Relaxed structures: Ca3La2

One point defect at a time was put into Ca3La2: La-on-Ca antisite (next to 12 Ca); Ca vacancy (next to 9 Ca and 3 La); Ca interstitial. The perfect cell has 35 atoms. Its lattice was held, and the atoms relaxed.

Ca3La2 (R-3m), relaxed in r2SCAN+rVV10:
{"group": "R-3m", "cell": {"a": 3.819, "c": 47.702}, "sites": [["Ca", "3a", 0, 0, 0], ["Ca", "6c", 0, 0, 0.4012], ["La", "6c", 0, 0, 0.1971]]}

A neutral La-on-Ca antisite (next to 12 Ca) in Ca3La2 (R-3m), 35-atom cell, relaxed in r2SCAN:
{"group": "R-3", "cell": {"a": 10.166, "c": 47.996}, "sites": [["Ca", "6c", 0, 0, 0.4012], ["Ca", "18f", 0.0462, 0.8087, 0.2656], ["Ca", "18f", 0.0479, 0.8099, 0.0675], ["Ca", "18f", 0.0489, 0.81, 0.6667], ["La", "3a", 0, 0, 0], ["La", "6c", 0, 0, 0.1971], ["La", "18f", 0.0474, 0.8092, 0.4694], ["La", "18f", 0.0481, 0.81, 0.8637]]}

A neutral La-on-Ca antisite (next to 12 Ca) in Ca3La2 (R-3m), 35-atom cell, relaxed in PBEsol:
{"group": "R-3", "cell": {"a": 9.915, "c": 46.78}, "sites": [["Ca", "6c", 0, 0, 0.4018], ["Ca", "18f", 0.0473, 0.8095, 0.2649], ["Ca", "18f", 0.0477, 0.8104, 0.0678], ["Ca", "18f", 0.0493, 0.8096, 0.6667], ["La", "3a", 0, 0, 0], ["La", "6c", 0, 0, 0.197], ["La", "18f", 0.0469, 0.8088, 0.4695], ["La", "18f", 0.0483, 0.8096, 0.8638]]}

A neutral La-on-Ca antisite (next to 12 Ca) in Ca3La2 (R-3m), 35-atom cell, relaxed in r2SCAN+rVV10:
{"group": "R-3", "cell": {"a": 10.104, "c": 47.702}, "sites": [["Ca", "6c", 0, 0, 0.4013], ["Ca", "18f", 0.0463, 0.8088, 0.2655], ["Ca", "18f", 0.0479, 0.8099, 0.0676], ["Ca", "18f", 0.0489, 0.8099, 0.6667], ["La", "3a", 0, 0, 0], ["La", "6c", 0, 0, 0.1971], ["La", "18f", 0.0474, 0.8091, 0.4695], ["La", "18f", 0.0481, 0.81, 0.8637]]}

A neutral Ca vacancy (next to 9 Ca and 3 La) in Ca3La2 (R-3m), 35-atom cell, relaxed in r2SCAN:
{"group": "R3", "cell": {"a": 10.166, "c": 47.996}, "sites": [["Ca", "3a", 0, 0, 0.3127], ["Ca", "3a", 0, 0, 0.7148], ["Ca", "9b", 0.0486, 0.8098, 0.9803], ["Ca", "9b", 0.0487, 0.8083, 0.7821], ["Ca", "9b", 0.0522, 0.8136, 0.3806], ["Ca", "9b", 0.1416, 0.4263, 0.1152], ["Ca", "9b", 0.1421, 0.4295, 0.3131], ["Ca", "9b", 0.144, 0.4293, 0.7146], ["La", "3a", 0, 0, 0.5166], ["La", "3a", 0, 0, 0.9118], ["La", "9b", 0.0455, 0.8076, 0.5782], ["La", "9b", 0.0471, 0.8088, 0.1836], ["La", "9b", 0.1431, 0.4287, 0.911], ["La", "9b", 0.1479, 0.4278, 0.5174]]}

A neutral Ca vacancy (next to 9 Ca and 3 La) in Ca3La2 (R-3m), 35-atom cell, relaxed in PBEsol:
{"group": "R3", "cell": {"a": 9.915, "c": 46.78}, "sites": [["Ca", "3a", 0, 0, 0.3121], ["Ca", "3a", 0, 0, 0.715], ["Ca", "9b", 0.0482, 0.8097, 0.9796], ["Ca", "9b", 0.0495, 0.8082, 0.7828], ["Ca", "9b", 0.0521, 0.8135, 0.3806], ["Ca", "9b", 0.1415, 0.4254, 0.1158], ["Ca", "9b", 0.1423, 0.4294, 0.3125], ["Ca", "9b", 0.1443, 0.4295, 0.7146], ["La", "3a", 0, 0, 0.5164], ["La", "3a", 0, 0, 0.9117], ["La", "9b", 0.0452, 0.8074, 0.5781], ["La", "9b", 0.0474, 0.8101, 0.1837], ["La", "9b", 0.1423, 0.4279, 0.9112], ["La", "9b", 0.1472, 0.4277, 0.5173]]}

A neutral Ca vacancy (next to 9 Ca and 3 La) in Ca3La2 (R-3m), 35-atom cell, relaxed in r2SCAN+rVV10:
{"group": "R3", "cell": {"a": 10.104, "c": 47.702}, "sites": [["Ca", "3a", 0, 0, 0.3125], ["Ca", "3a", 0, 0, 0.7149], ["Ca", "9b", 0.0486, 0.8098, 0.9802], ["Ca", "9b", 0.0492, 0.8082, 0.7823], ["Ca", "9b", 0.0524, 0.8137, 0.3806], ["Ca", "9b", 0.1415, 0.4257, 0.1154], ["Ca", "9b", 0.1421, 0.4295, 0.3129], ["Ca", "9b", 0.1444, 0.4296, 0.7147], ["La", "3a", 0, 0, 0.5166], ["La", "3a", 0, 0, 0.9118], ["La", "9b", 0.045, 0.8074, 0.5781], ["La", "9b", 0.0472, 0.8094, 0.1836], ["La", "9b", 0.1429, 0.4285, 0.911], ["La", "9b", 0.1482, 0.4276, 0.5174]]}

A neutral Ca interstitial in Ca3La2 (R-3m), 35-atom cell, relaxed in r2SCAN (doubtful: the result may have an error that comes from the set-up or the analysis):
{"group": "R3", "cell": {"a": 10.166, "c": 47.996}, "sites": [["Ca", "3a", 0, 0, 0.1106], ["Ca", "3a", 0, 0, 0.4008], ["Ca", "3a", 0, 0, 0.6], ["Ca", "3a", 0, 0, 0.9998], ["Ca", "9b", 0.0453, 0.8101, 0.6657], ["Ca", "9b", 0.0497, 0.8114, 0.2642], ["Ca", "9b", 0.0528, 0.7949, 0.0619], ["Ca", "9b", 0.1308, 0.4306, 0.4028], ["Ca", "9b", 0.1392, 0.4329, 0.9982], ["Ca", "9b", 0.1445, 0.4299, 0.5993], ["La", "3a", 0, 0, 0.1926], ["La", "3a", 0, 0, 0.8053], ["La", "9b", 0.0178, 0.7733, 0.4675], ["La", "9b", 0.0445, 0.8043, 0.8651], ["La", "9b", 0.0813, 0.3645, 0.8075], ["La", "9b", 0.1409, 0.4478, 0.1993]]}

A neutral Ca interstitial in Ca3La2 (R-3m), 35-atom cell, relaxed in PBEsol (doubtful: the result may have an error that comes from the set-up or the analysis):
{"group": "R3", "cell": {"a": 9.915, "c": 46.78}, "sites": [["Ca", "3a", 0, 0, 0.1108], ["Ca", "3a", 0, 0, 0.4017], ["Ca", "3a", 0, 0, 0.5996], ["Ca", "3a", 0, 0, 0.9994], ["Ca", "9b", 0.0459, 0.8104, 0.6656], ["Ca", "9b", 0.0491, 0.8107, 0.2637], ["Ca", "9b", 0.0526, 0.7954, 0.062], ["Ca", "9b", 0.1317, 0.4302, 0.4035], ["Ca", "9b", 0.1392, 0.4329, 0.9982], ["Ca", "9b", 0.1439, 0.4296, 0.5986], ["La", "3a", 0, 0, 0.1926], ["La", "3a", 0, 0, 0.8051], ["La", "9b", 0.0193, 0.776, 0.4679], ["La", "9b", 0.0447, 0.8053, 0.8649], ["La", "9b", 0.0831, 0.3651, 0.8079], ["La", "9b", 0.1415, 0.4465, 0.1992]]}

A neutral Ca interstitial in Ca3La2 (R-3m), 35-atom cell, relaxed in r2SCAN+rVV10 (doubtful: the result may have an error that comes from the set-up or the analysis):
{"group": "R3", "cell": {"a": 10.104, "c": 47.702}, "sites": [["Ca", "3a", 0, 0, 0.111], ["Ca", "3a", 0, 0, 0.4009], ["Ca", "3a", 0, 0, 0.6], ["Ca", "3a", 0, 0, 0.9997], ["Ca", "9b", 0.0454, 0.81, 0.6657], ["Ca", "9b", 0.05, 0.8114, 0.264], ["Ca", "9b", 0.0529, 0.7956, 0.062], ["Ca", "9b", 0.1309, 0.4307, 0.4031], ["Ca", "9b", 0.1391, 0.4328, 0.9981], ["Ca", "9b", 0.1444, 0.4299, 0.5991], ["La", "3a", 0, 0, 0.1926], ["La", "3a", 0, 0, 0.8054], ["La", "9b", 0.0171, 0.7732, 0.4674], ["La", "9b", 0.0445, 0.8035, 0.865], ["La", "9b", 0.0805, 0.3636, 0.8076], ["La", "9b", 0.1414, 0.4492, 0.1992]]}
